Crystal record: FeCd6 (Cmcm)

FeCd6 was modelled from FeAl6 (Cmcm) by replacing Al by Cd.

Method
Structure relaxed by r2SCAN in the program VASP. Also run on that structure: WC (GPAW). Relaxed separately: PBEsol (VASP) and the machine-learned potential MACE-MPA-0.

Computing times, on virtual CPUs of a shared Intel Xeon server
Method | k-points | One run
r2SCAN (VASP) | 7×7×4 | not given
PBEsol (VASP) | 7×7×4 | not given
WC (GPAW) | 7×7×4 | 5.1 min on 8 CPUs
mBEEF (VASP) | 7×7×4 | not given
LAK (VASP) | 7×7×4 | not given
MACE-MPA-0 | n/a | under 1 s on 1 CPU
PBEsol+DMFT (w2dynamics) | 6×6×4 | not given
One run is the wall time to compute the 14-atom cell from scratch, at fixed geometry with those k-points, plus any analysis of its bands, orbitals and charges, which differs between methods. DMFT's k-points and times are for primitive cells, which can have fewer atoms, and one run covers its bands and all the iterations of its loop.

r2SCAN tends to overstate a metal's moments. Optical values are for the mean permittivity over polarisations, from direct transitions, broadened by 0.1 eV or more, and lack excitons, local fields and phonons. They have a k-mesh of their own (10×10×6), which can leave them a few per cent off. Free electrons have Gaussian fillings of 0.2 eV here, and an assumed damping of 0.1 eV. In tests on known metals, the reflectance of orange or red light was typically 5 points off, but up to 30 in coloured ones such as copper and gold. In tests on known crystals, the index and extinction at 193 nm were typically 0.1 off, and at times 0.6. The spins were started parallel, and another order may lie lower.

Structure
data_FeCd6
_symmetry_space_group_name_H-M 'Cmcm'
_symmetry_Int_Tables_number 63
_cell_length_a 8.379
_cell_length_b 7.366
_cell_length_c 9.285
_cell_angle_alpha 90
_cell_angle_beta 90
_cell_angle_gamma 90
loop_
_atom_site_label
_atom_site_fract_x
_atom_site_fract_y
_atom_site_fract_z
Cd1 0.1821 0 0
Cd2 0 0.3408 0.0867
Cd3 0.3109 0.2134 0.25
Fe1 0 0.0183 0.25

Stability
At 0 K, MACE-MPA-0 finds no imaginary vibration in a supercell of 56 atoms. In r2SCAN it is unstable against its elements.

Properties
Formation energy (eV/atom): r2SCAN gives 0.142, PBEsol gives 0.141, MACE-MPA-0 gives 0.132
Spin moment per atom (μB): r2SCAN gives 0.35, PBEsol gives 0.28, WC gives 0.30
Volume per atom (Å³): r2SCAN gives 20.47, PBEsol gives 19.56, MACE-MPA-0 gives 21.14
Reflectance at 589 nm (%): r2SCAN gives 68.6, PBEsol gives 67.9
Refractive index at 589 nm: r2SCAN gives 3.01, PBEsol gives 3.73
Extinction coefficient at 193 nm: r2SCAN gives 1.62, PBEsol gives 1.64
Bulk modulus (GPa): MACE-MPA-0 gives 50

It has no band gap in r2SCAN, and the states at the Fermi level are mainly Fe d and Cd p. Dynamical mean-field theory (PBEsol+DMFT in w2dynamics; U = 6.6 eV and J = 0.82 eV on Fe d) describes the paramagnet at 600 K. Such results depend on U and J. The paramagnet is a metal whose quasiparticles are damped, so its mass enhancement is rough. It has a mass enhancement of 4.7 and unscreened d moments of up to 1.9 μB.